Relaxed structures: FeCoNi2

In FeCoNi2, every Co atom was replaced by Mn, Rh or Pt. Each began in the structure of FeCoNi2, and the atoms and the lattice relaxed within its symmetry.

FeCoNi2 (Pmm2), spin-polarized, relaxed in PBE (Quantum ESPRESSO):
{"group": "Pmm2", "cell": {"a": 3.541, "b": 3.547, "c": 7.084}, "sites": [["Co", "1c", 0.5, 0, 0.7514], ["Co", "1d", 0.5, 0.5, 0.9987], ["Fe", "1a", 0, 0, 0.5025], ["Fe", "1a", 0, 0, 0.9985], ["Ni", "1b", 0, 0.5, 0.2504], ["Ni", "1b", 0, 0.5, 0.7476], ["Ni", "1c", 0.5, 0, 0.2501], ["Ni", "1d", 0.5, 0.5, 0.501]]}

FePtNi2 (Pmm2), spin-polarized, relaxed in PBE (Quantum ESPRESSO):
{"group": "Pmm2", "cell": {"a": 3.662, "b": 3.716, "c": 7.36}, "sites": [["Fe", "1a", 0, 0, 0.0101], ["Fe", "1a", 0, 0, 0.4892], ["Ni", "1b", 0, 0.5, 0.2603], ["Ni", "1b", 0, 0.5, 0.7404], ["Ni", "1c", 0.5, 0, 0.2595], ["Ni", "1d", 0.5, 0.5, 0.4916], ["Pt", "1c", 0.5, 0, 0.738], ["Pt", "1d", 0.5, 0.5, 0.0107]]}

FeRhNi2 (Pmm2), held on the lattice of FeCoNi2, spin-polarized, relaxed in PBE (Quantum ESPRESSO):
{"group": "Pmm2", "cell": {"a": 3.541, "b": 3.547, "c": 7.084}, "sites": [["Fe", "1a", 0, 0, 0.0076], ["Fe", "1a", 0, 0, 0.493], ["Ni", "1b", 0, 0.5, 0.2584], ["Ni", "1b", 0, 0.5, 0.7409], ["Ni", "1c", 0.5, 0, 0.2586], ["Ni", "1d", 0.5, 0.5, 0.493], ["Rh", "1c", 0.5, 0, 0.7413], ["Rh", "1d", 0.5, 0.5, 0.0073]]}
